Relaxed structures: Ac3In

One point defect at a time was put into Ac3In: In vacancy; Ac vacancy. The perfect cell has 24 atoms. Its lattice was held, and the atoms relaxed.

Ac3In (P63/mmc), relaxed in r2SCAN+D3(BJ):
{"group": "P6_3/mmc", "cell": {"a": 7.562, "c": 5.818}, "sites": [["Ac", "6h", 0.1774, 0.3547, 0.25], ["In", "2d", "1/3", "2/3", 0.75]]}

A neutral In vacancy in Ac3In (P63/mmc), 24-atom cell, relaxed in r2SCAN:
{"group": "R32", "cell": {"a": 13.419, "c": 17.824}, "sites": [["Ac", "9d", 0, 0.4888, 0], ["Ac", "9e", 0, 0.844, 0.5], ["Ac", "18f", 0.0081, 0.4949, 0.3306], ["Ac", "18f", 0.0115, 0.8486, 0.8317], ["In", "6c", 0, 0, 0.3333], ["In", "9e", 0, 0.3344, 0.5]]}

A neutral In vacancy in Ac3In (P63/mmc), 24-atom cell, relaxed in PBEsol:
{"group": "R32", "cell": {"a": 13.094, "c": 17.611}, "sites": [["Ac", "9d", 0, 0.8426, 0], ["Ac", "9e", 0, 0.4912, 0.5], ["Ac", "18f", 0.0003, 0.8416, 0.3328], ["Ac", "18f", 0.0071, 0.4954, 0.8339], ["In", "6c", 0, 0, 0.1675], ["In", "9d", 0, 0.3339, 0]]}

A neutral In vacancy in Ac3In (P63/mmc), 24-atom cell, relaxed in r2SCAN+D3(BJ):
{"group": "R32", "cell": {"a": 13.097, "c": 17.455}, "sites": [["Ac", "9d", 0, 0.4911, 0], ["Ac", "9e", 0, 0.844, 0.5], ["Ac", "18f", 0.0027, 0.8441, 0.8354], ["Ac", "18f", 0.008, 0.4941, 0.334], ["In", "6c", 0, 0, 0.3315], ["In", "9e", 0, 0.3331, 0.5]]}

A neutral Ac vacancy in Ac3In (P63/mmc), 24-atom cell, relaxed in r2SCAN:
23
Lattice="7.7475 0 -5.9414 3.8737 -6.7095 5.9414 -3.8737 -6.7095 -5.9414" pbc="T T T"
Ac 4.127 -9.056 -7.44
Ac 1.968 -5.317 -7.414
Ac 1.901 -8.029 -4.631
Ac 6.048 -7.743 -4.56
In 0.009 -4.434 -4.59
Ac 4.175 -4.368 -4.592
In 3.922 -11.155 -4.456
Ac 7.94 -11.02 -4.353
Ac -1.695 -7.619 -4.32
In 7.785 -4.485 -4.322
Ac 5.619 -1.048 -4.281
Ac 2.118 -12.363 -1.582
Ac 3.78 -9.038 -1.588
Ac 1.427 -5.7 -1.612
In 0.098 -9.1 -1.484
In 7.663 -8.784 -1.486
In 3.71 -2.331 -1.485
Ac 9.558 -5.627 -1.383
Ac 5.847 -5.403 -1.389
Ac -0.349 -2.623 -1.358
Ac 5.856 -8.095 1.494
Ac 1.877 -7.862 1.485
Ac 3.665 -4.3 1.476

A neutral Ac vacancy in Ac3In (P63/mmc), 24-atom cell, relaxed in PBEsol:
23
Lattice="7.5601 0 -5.8703 3.78 -6.5472 5.8703 -3.78 -6.5472 -5.8703" pbc="T T T"
Ac 3.957 -8.821 -7.338
Ac 1.899 -5.257 -7.338
Ac 1.856 -7.791 -4.524
Ac 5.882 -7.559 -4.526
In 0.043 -4.332 -4.517
Ac 4.014 -4.263 -4.548
In 3.802 -10.9 -4.403
Ac 7.734 -10.768 -4.28
Ac -1.685 -7.486 -4.258
In 7.61 -4.344 -4.289
Ac 5.521 -1.045 -4.281
Ac 3.729 -8.821 -1.552
Ac 1.418 -5.563 -1.56
Ac 2.044 -12.059 -1.516
In 0.091 -8.894 -1.46
In 7.464 -8.568 -1.475
In 3.65 -2.258 -1.468
Ac 9.345 -5.455 -1.384
Ac 5.699 -5.295 -1.419
Ac -0.328 -2.537 -1.375
Ac 5.723 -7.828 1.484
Ac 1.834 -7.671 1.468
Ac 3.643 -4.224 1.451

A neutral Ac vacancy in Ac3In (P63/mmc), 24-atom cell, relaxed in r2SCAN+D3(BJ):
23
Lattice="7.5618 0 -5.8184 3.7809 -6.5487 5.8184 -3.7809 -6.5487 -5.8184" pbc="T T T"
Ac 3.99 -8.818 -7.262
Ac 1.92 -5.233 -7.284
Ac 1.834 -7.793 -4.498
Ac 5.888 -7.55 -4.489
In 0.038 -4.332 -4.477
Ac 4.027 -4.275 -4.516
In 3.793 -10.907 -4.364
In 7.61 -4.35 -4.25
Ac 7.748 -10.771 -4.238
Ac -1.688 -7.472 -4.212
Ac 5.511 -1.064 -4.229
Ac 2.057 -12.075 -1.514
Ac 3.712 -8.831 -1.549
In 7.476 -8.576 -1.467
Ac 1.4 -5.556 -1.546
In 3.63 -2.27 -1.455
In 0.091 -8.884 -1.443
Ac 9.332 -5.468 -1.36
Ac 5.694 -5.278 -1.395
Ac -0.33 -2.558 -1.363
Ac 3.659 -4.211 1.448
Ac 5.744 -7.823 1.461
Ac 1.825 -7.678 1.455
